Relaxed structures: Mg2Pb

The amount of Al in Mg2Pb was varied, by putting it in place of one Pb atom in cells of 48, 24 and 12 atoms. In each cell the atoms and the lattice relaxed.

Mg2Pb (Fm-3m), relaxed in PBE+D3 (Quantum ESPRESSO):
{"group": "Fm-3m", "cell": {"a": 6.842}, "sites": [["Mg", "8c", 0.25, 0.25, 0.25], ["Pb", "4a", 0, 0, 0]]}

Mg2Pb (Fm-3m), relaxed in revTPSS (VASP):
{"group": "Fm-3m", "cell": {"a": 6.877}, "sites": [["Mg", "8c", 0.25, 0.25, 0.25], ["Pb", "4a", 0, 0, 0]]}

Al substituting for Pb in Mg2Pb (Fm-3m), 6.25% Al, relaxed in r2SCAN (VASP):
{"group": "Im-3m", "cell": {"a": 13.628}, "sites": [["Al", "2a", 0, 0, 0], ["Mg", "16f", 0.1202, 0.1202, 0.1202], ["Mg", "48k", 0.1254, 0.1254, 0.3744], ["Pb", "6b", 0, 0, 0.5], ["Pb", "24h", 0, 0.2495, 0.2495]]}

Al substituting for Pb in Mg2Pb (Fm-3m), 6.25% Al, relaxed in PBE (VASP):
{"group": "Im-3m", "cell": {"a": 13.795}, "sites": [["Al", "2a", 0, 0, 0], ["Mg", "16f", 0.1196, 0.1196, 0.1196], ["Mg", "48k", 0.1255, 0.1255, 0.3745], ["Pb", "6b", 0, 0, 0.5], ["Pb", "24h", 0, 0.2493, 0.2493]]}

Al substituting for Pb in Mg2Pb (Fm-3m), 6.25% Al, relaxed in revTPSS (VASP):
{"group": "Im-3m", "cell": {"a": 13.726}, "sites": [["Al", "2a", 0, 0, 0], ["Mg", "16f", 0.1197, 0.1197, 0.1197], ["Mg", "48k", 0.1255, 0.1255, 0.3745], ["Pb", "6b", 0, 0, 0.5], ["Pb", "24h", 0, 0.2492, 0.2492]]}

Al substituting for Pb in Mg2Pb (Fm-3m), 12.5% Al, relaxed in r2SCAN (VASP):
{"group": "Fm-3m", "cell": {"a": 13.601}, "sites": [["Al", "4a", 0, 0, 0], ["Mg", "32f", 0.1208, 0.1208, 0.1208], ["Mg", "32f", 0.1258, 0.1258, 0.3742], ["Pb", "4b", 0, 0, 0.5], ["Pb", "24d", 0, 0.25, 0.25]]}

Al substituting for Pb in Mg2Pb (Fm-3m), 12.5% Al, relaxed in PBE (VASP):
{"group": "Fm-3m", "cell": {"a": 13.757}, "sites": [["Al", "4a", 0, 0, 0], ["Mg", "32f", 0.1203, 0.1203, 0.1203], ["Mg", "32f", 0.1259, 0.1259, 0.3741], ["Pb", "4b", 0, 0, 0.5], ["Pb", "24d", 0, 0.25, 0.25]]}

Al substituting for Pb in Mg2Pb (Fm-3m), 12.5% Al, relaxed in revTPSS (VASP):
{"group": "Fm-3m", "cell": {"a": 13.687}, "sites": [["Al", "4a", 0, 0, 0], ["Mg", "32f", 0.1203, 0.1203, 0.1203], ["Mg", "32f", 0.1259, 0.1259, 0.3741], ["Pb", "4b", 0, 0, 0.5], ["Pb", "24d", 0, 0.25, 0.25]]}

Al substituting for Pb in Mg2Pb (Fm-3m), 12.5% Al, relaxed in LDA (CP2K):
{"group": "Fm-3m", "cell": {"a": 13.509}, "sites": [["Al", "4a", 0, 0, 0], ["Mg", "32f", 0.1207, 0.1207, 0.1207], ["Mg", "32f", 0.1258, 0.1258, 0.3742], ["Pb", "4b", 0, 0, 0.5], ["Pb", "24d", 0, 0.25, 0.25]]}

Al substituting for Pb in Mg2Pb (Fm-3m), 25% Al, relaxed in r2SCAN (VASP):
{"group": "Pm-3m", "cell": {"a": 6.78}, "sites": [["Al", "1a", 0, 0, 0], ["Mg", "8g", 0.2435, 0.2435, 0.2435], ["Pb", "3c", 0, 0.5, 0.5]]}

Al substituting for Pb in Mg2Pb (Fm-3m), 25% Al, relaxed in PBE (VASP):
{"group": "Pm-3m", "cell": {"a": 6.851}, "sites": [["Al", "1a", 0, 0, 0], ["Mg", "8g", 0.2425, 0.2425, 0.2425], ["Pb", "3c", 0, 0.5, 0.5]]}

Al substituting for Pb in Mg2Pb (Fm-3m), 25% Al, relaxed in PBE+D3 (Quantum ESPRESSO):
{"group": "Pm-3m", "cell": {"a": 6.775}, "sites": [["Al", "1a", 0, 0, 0], ["Mg", "8g", 0.2421, 0.2421, 0.2421], ["Pb", "3c", 0, 0.5, 0.5]]}

Al substituting for Pb in Mg2Pb (Fm-3m), 25% Al, relaxed in revTPSS (VASP):
{"group": "Pm-3m", "cell": {"a": 6.816}, "sites": [["Al", "1a", 0, 0, 0], ["Mg", "8g", 0.2424, 0.2424, 0.2424], ["Pb", "3c", 0, 0.5, 0.5]]}

Al substituting for Pb in Mg2Pb (Fm-3m), 25% Al, relaxed in LDA (CP2K):
{"group": "Pm-3m", "cell": {"a": 6.737}, "sites": [["Al", "1a", 0, 0, 0], ["Mg", "8g", 0.2443, 0.2443, 0.2443], ["Pb", "3c", 0, 0.5, 0.5]]}
